Computed properties of NaLaAlTaO6 (F-43m)

This crystal was built from KLaFeNbO6 (F-43m) by replacing Nb by Ta, then replacing K by Na, then replacing Fe by Al.

We optimised the atoms and lattice with plane-wave PBEsol in VASP, keeping the symmetry. For comparison we relaxed it with the machine-learned potential CHGNet 0.3.0.

Computing times, on virtual CPUs of a shared server
Method | k-points | One run
PBEsol (VASP) | 7×7×7 | 82 s on 1 CPU
revTPSS (VASP) | 7×7×7 | 6.3 min on 1 CPU
CHGNet 0.3.0 | n/a | under 1 s on 1 CPU
One run is the wall time to compute the 10-atom cell from scratch, at fixed geometry with those k-points, plus any analysis of its bands, orbitals and charges, which differs between methods.

A machine-learned potential finds that this structure, once disturbed, distorts and gains at least 18 meV per atom.

{"space_group": "F-43m (No. 216)", "abc_angstrom": [7.702, 7.702, 7.702], "angles": [90, 90, 90], "sites": [["O", "24f", 0, 0, 0.2446], ["Na", "4c", 0.25, 0.25, 0.25], ["Al", "4a", 0, 0, 0], ["Ta", "4b", 0, 0, 0.5], ["La", "4d", 0.25, 0.25, 0.75]]}

Ta has 6 O at 1.97 Å; Al has 6 O at 1.88 Å.

At 0 K, CHGNet 0.3.0 finds it unstable, with imaginary vibration at the zone centre (down to 188i cm⁻¹).

Property | Method and value
Band gap (eV) | PBEsol gives 3.27
Formation energy (eV/atom) | PBEsol gives −3.047
Volume per atom (Å³) | PBEsol gives 11.42, CHGNet 0.3.0 gives 11.77
Bulk modulus (GPa) | CHGNet 0.3.0 gives 173

In PBEsol the gap is nearly direct; the valence edge is mainly O p.